Relaxed structures: Pt2Si

Films of Pt2Si were cut with (100) or (101) faces. Each has the bulk's composition, and bare surfaces. The in-plane lattice was held at the bulk's, and all atoms relaxed.

The (101) surface of Pt2Si (I4/mmm), 9.8 Å film, relaxed in PBEsol (VASP):
9
Lattice="3.93 0 0 -1.965 3.5626 0 0 0 21.1953" pbc="T T F"
Pt 1.965 3.095 6.756
Si 0 1.892 7.251
Pt 1.965 0.734 8.187
Pt 0 1.963 9.768
Si 1.965 0.773 10.598
Pt 1.965 3.145 11.428
Pt 1.965 0.812 13.008
Si 1.965 3.217 13.944
Pt 0 2.013 14.439
